Relaxed structures: Li6O2ClBr

In Li6O2ClBr, one Li atom in 18 (site 2 of 3) was replaced by Mg, Mn or Ni. All runs used one cell of 30 atoms, in which the atoms and the lattice relaxed.

Mg substituting for Li (site 2 of 3) in Li6O2ClBr (P4/mmm), 1 in 18, spin-polarized, relaxed in r2SCAN:
30
Lattice="-3.9303 -4.0728 0 0 0 -7.81 7.8388 -4.0508 0" pbc="T T T"
Cl -0.007 -4.065 -7.768
Mg 3.912 -6.091 -6.174
Li -1.904 -4.148 -5.87
Li 5.877 -4.054 -5.905
Li 1.889 -3.983 -5.87
Li 0.004 -2.023 -5.888
Li 3.912 -2.035 -5.888
O 1.977 -6.049 -5.84
O -1.991 -2.082 -5.84
O 1.958 -2.029 -5.846
Br -0.007 -4.065 -3.913
Br 7.797 -4.063 -3.942
Br 3.958 -4.045 -3.942
Li 1.958 -2.029 -3.9
Li 1.997 -6.064 -3.847
Li 5.827 -6.117 -3.847
O 1.958 -2.029 -1.972
Li -0.01 -6.046 -1.922
O 1.969 -6.034 -1.942
Li -2.025 -4.102 -1.931
Li 5.877 -4.054 -1.87
Li 2.011 -4.029 -1.931
O -1.984 -2.097 -1.942
Li -0.005 -2.085 -1.922
Li 3.912 -6.091 -1.665
Li 1.823 -6.025 -0.052
Li -1.837 -2.106 -0.052
Cl 3.957 -3.609 -0.018
Li 1.958 -2.029 -0.011
Cl -0.041 -0.449 -0.018

Mg substituting for Li (site 2 of 3) in Li6O2ClBr (P4/mmm), 1 in 18, spin-polarized, relaxed in PBEsol:
30
Lattice="-3.926 -4.0383 0 0 0 -7.8009 7.8336 -4.0196 0" pbc="T T T"
Cl -0.006 -4.032 -7.762
Mg 3.911 -6.042 -6.122
Li -1.892 -4.105 -5.867
Li 1.88 -3.959 -5.867
Li 5.874 -4.023 -5.902
Li 0.014 -1.995 -5.883
Li 3.899 -2.031 -5.883
O 1.956 -6.008 -5.835
O -1.968 -2.056 -5.835
O 1.957 -2.013 -5.843
Br -0.006 -4.032 -3.904
Br 3.951 -4.019 -3.924
Br 7.796 -4.027 -3.924
Li 1.957 -2.013 -3.896
Li 1.975 -6.021 -3.843
Li -1.987 -2.043 -3.843
O 1.957 -2.013 -1.971
Li -0.011 -6.001 -1.919
O 1.969 -5.991 -1.934
Li -2.021 -4.067 -1.925
Li 2.008 -3.997 -1.925
Li 5.874 -4.023 -1.861
O -1.981 -2.073 -1.934
Li -0.001 -2.063 -1.919
Li 3.911 -6.042 -1.709
Li 1.808 -5.976 -0.047
Cl 3.94 -3.615 -0.036
Li -1.82 -2.088 -0.047
Li 1.957 -2.013 -0.014
Cl -0.026 -0.411 -0.036

Mn substituting for Li (site 2 of 3) in Li6O2ClBr (P4/mmm), 1 in 18, spin-polarized, relaxed in r2SCAN:
30
Lattice="-3.8904 -4.0704 0 0 0 -7.8104 7.763 -4.0521 0" pbc="T T T"
Cl -0.006 -4.064 -7.784
Mn 3.876 -6.09 -5.995
Li -0.016 -6.088 -5.897
O 1.957 -6.035 -5.903
Li -1.929 -4.153 -5.905
Li 5.821 -4.055 -5.945
Li 1.917 -3.975 -5.905
O -1.969 -2.093 -5.903
Li 0.004 -2.041 -5.897
O 1.939 -2.029 -5.883
Br -0.006 -4.064 -3.928
Br 3.941 -3.893 -3.889
Li 1.939 -2.029 -3.895
Br -0.062 -0.166 -3.889
Li 2.046 -6.055 -3.846
Li 5.705 -6.126 -3.846
Li 0.012 -6.052 -1.928
O 1.997 -6.017 -1.92
Li -2.013 -4.115 -1.916
Li 5.821 -4.055 -1.877
Li 2.001 -4.013 -1.916
O -2.009 -2.112 -1.92
Li -0.024 -2.077 -1.928
O 1.939 -2.029 -1.941
Li 3.876 -6.09 -1.715
Li 1.871 -6.036 -0.044
Cl 3.948 -3.724 -0.03
Li -1.883 -2.092 -0.044
Li 1.939 -2.029 -0.021
Cl -0.07 -0.334 -0.03

Mn substituting for Li (site 2 of 3) in Li6O2ClBr (P4/mmm), 1 in 18, spin-polarized, relaxed in PBEsol:
30
Lattice="-3.8651 -4.003 0 0 0 -7.8016 7.721 -3.9934 0" pbc="T T T"
Cl -0.003 -4 -7.777
Li -0.011 -5.99 -5.903
O 1.943 -5.958 -5.888
Mn 3.857 -5.996 -5.903
Li -1.935 -4.068 -5.905
Li 5.79 -3.995 -5.923
Li 1.929 -3.932 -5.905
O -1.949 -2.041 -5.888
Li 0.005 -2.009 -5.903
O 1.929 -1.998 -5.884
Br -0.003 -4 -3.92
Br 3.903 -3.867 -3.892
Li 1.929 -1.998 -3.89
Br -0.044 -0.129 -3.892
Li 1.995 -5.966 -3.849
Li 5.72 -6.027 -3.849
Li 0.013 -5.972 -1.905
Li 3.857 -5.996 -1.851
O 1.973 -5.948 -1.918
Li -1.977 -4.036 -1.903
Li 1.971 -3.963 -1.903
Li 5.79 -3.995 -1.885
O -1.979 -2.052 -1.918
Li -0.019 -2.027 -1.905
O 1.929 -1.998 -1.927
Li 1.938 -5.975 -0.037
Cl 3.917 -3.769 -0.023
Li -1.944 -2.024 -0.037
Li 1.929 -1.998 -0.015
Cl -0.058 -0.227 -0.023

Ni substituting for Li (site 2 of 3) in Li6O2ClBr (P4/mmm), 1 in 18, spin-polarized, relaxed in r2SCAN:
30
Lattice="-3.8847 -3.9232 0 0 0 -7.8385 7.7683 -3.922 0" pbc="T T T"
Cl 0 -3.923 -7.834
Li -0.007 -5.856 -5.948
O 1.924 -5.875 -5.914
Li -1.987 -3.94 -5.937
Li 1.987 -3.906 -5.937
Li 5.826 -3.922 -5.94
O -1.925 -1.97 -5.914
Li 0.006 -1.989 -5.948
O 1.942 -1.961 -5.925
Ni 3.884 -5.884 -5.827
Li 1.944 -5.876 -3.898
Br 0 -3.923 -3.925
Br 3.893 -3.898 -3.921
Li -1.945 -1.97 -3.898
Li 1.942 -1.961 -3.915
Br -0.009 -0.024 -3.921
Li 0.008 -5.881 -1.887
O 1.959 -5.873 -1.924
Li 3.884 -5.884 -1.941
O 5.809 -5.894 -1.924
Li -1.953 -3.933 -1.906
Li 1.953 -3.913 -1.906
Li 5.826 -3.922 -1.895
Li -0.009 -1.965 -1.887
O 1.942 -1.961 -1.926
Li 2.013 -5.877 -0.009
Li 5.754 -5.891 -0.009
Cl 3.897 -3.874 -0.036
Li 1.942 -1.961 -0.01
Cl -0.013 -0.048 -0.036

Ni substituting for Li (site 2 of 3) in Li6O2ClBr (P4/mmm), 1 in 18, spin-polarized, relaxed in PBEsol:
30
Lattice="-3.8607 -3.9093 0 0 0 -7.807 7.72 -3.9078 0" pbc="T T T"
Cl 0 -3.909 -7.802
O 1.925 -5.852 -5.882
Li 0.001 -5.82 -5.93
Li -1.999 -3.927 -5.916
Li 1.998 -3.89 -5.916
Li 5.79 -3.908 -5.92
O -1.926 -1.965 -5.882
Li -0.002 -1.998 -5.93
O 1.93 -1.954 -5.902
Ni 3.86 -5.863 -5.73
Li 1.925 -5.854 -3.883
Br 0 -3.909 -3.91
Br 3.871 -3.891 -3.923
Li -1.926 -1.964 -3.883
Li 1.93 -1.954 -3.903
Br -0.011 -0.017 -3.923
Li 3.86 -5.863 -1.966
Li 0.012 -5.856 -1.869
O 1.949 -5.853 -1.92
O 5.77 -5.873 -1.92
Li -1.941 -3.919 -1.902
Li 1.94 -3.899 -1.902
Li 5.79 -3.908 -1.885
Li -0.013 -1.961 -1.869
O 1.93 -1.954 -1.922
Li 2.051 -5.853 -0.005
Li 5.668 -5.872 -0.005
Cl 3.875 -3.861 -0.039
Li 1.93 -1.954 -0.01
Cl -0.015 -0.047 -0.039
